Relaxed structures: BaSrCu2O8

In BaSrCu2O8, every Cu atom was replaced by Ag or Au. Each began in the structure of BaSrCu2O8, and the atoms and the lattice relaxed within its symmetry.

BaSrCu2O8 (P1), relaxed in r2SCAN (VASP):
12
Lattice="4.6013 0.0161 0.0382 0.237 5.9031 -0.0029 0.0981 1.3922 6.0785" pbc="T T T"
O 1.555 3.731 0.551
O 2.456 3.111 1.276
O 3.59 5.63 1.326
Sr 1.077 0.725 1.364
Cu 3.923 4.053 2.092
O 4.424 2.473 2.901
O 0.636 4.805 3.089
Cu 1.041 3.255 3.994
Ba 3.8 6.551 4.746
O 2.47 4.173 4.82
O 1.266 1.786 4.974
O 3.381 3.574 5.549

BaSrCu2O8 (P1), relaxed in PBEsol (VASP):
12
Lattice="4.5953 0.0376 0.0408 0.2645 5.8325 -0.0159 0.1077 1.3624 6.1003" pbc="T T T"
O 1.571 3.678 0.572
O 2.483 3.05 1.264
O 3.614 5.561 1.281
Sr 1.07 0.677 1.377
Cu 3.939 3.998 2.082
O 4.445 2.437 2.92
O 0.639 4.755 3.087
Cu 1.054 3.224 4.017
O 2.468 4.167 4.842
Ba 3.843 6.514 4.752
O 1.281 1.769 5.022
O 3.398 3.565 5.534

BaSrAg2O8 (P1), relaxed in PBEsol (VASP):
12
Lattice="4.6715 0.0875 0.1357 0.3325 5.9491 -0.0795 0.2482 1.3186 6.4259" pbc="T T T"
O 1.582 3.664 0.598
O 3.717 5.744 1.248
O 2.491 3.018 1.272
Sr 1.062 0.641 1.448
Ag 4.016 4.069 2.208
O 0.779 4.906 3.148
O 4.593 2.395 3.203
Ag 1.255 3.269 4.243
Ba 4.154 6.677 5.058
O 2.727 4.327 5.194
O 1.474 1.719 5.414
O 3.662 3.704 5.857

BaSrAu2O8 (P1), relaxed in PBEsol (VASP):
12
Lattice="4.7654 0.0882 0.108 0.3399 5.8075 -0.0984 0.214 1.2672 6.5251" pbc="T T T"
O 1.637 3.577 0.64
O 3.786 5.634 1.21
O 2.582 2.923 1.281
Sr 1.102 0.626 1.429
Au 4.079 3.965 2.201
O 0.766 4.78 3.142
O 4.693 2.319 3.245
Au 1.263 3.178 4.3
Ba 4.191 6.5 5.12
O 2.682 4.239 5.269
O 1.469 1.635 5.494
O 3.665 3.602 5.876

BaSrAg2O8 (P1), held on the lattice of BaSrCu2O8, relaxed in r2SCAN (VASP):
12
Lattice="4.6071 0.0092 0.0405 0.2285 5.9095 -0.006 0.0993 1.3904 6.0558" pbc="T T T"
O 1.48 3.727 0.34
O 2.226 3.119 1.226
Sr 1.015 0.802 1.333
O 3.511 5.827 1.272
Ag 3.812 4.105 2.078
O 4.328 2.36 2.931
O 0.744 4.941 3.003
Ag 1.154 3.222 3.971
Ba 3.833 6.515 4.747
O 2.736 4.112 4.857
O 1.318 1.618 5.016
O 3.451 3.506 5.768

BaSrAg2O8 (P1), held on the lattice of BaSrCu2O8, relaxed in PBEsol (VASP):
12
Lattice="4.5953 0.0376 0.0408 0.2645 5.8325 -0.0159 0.1077 1.3623 6.1003" pbc="T T T"
O 1.485 3.668 0.384
O 2.266 3.051 1.227
O 3.541 5.755 1.234
Sr 1.01 0.762 1.345
Ag 3.823 4.052 2.082
O 4.346 2.333 2.964
O 0.744 4.877 3.013
Ag 1.169 3.186 4.003
Ba 3.893 6.47 4.787
O 2.706 4.124 4.892
O 1.341 1.604 5.078
O 3.481 3.512 5.744
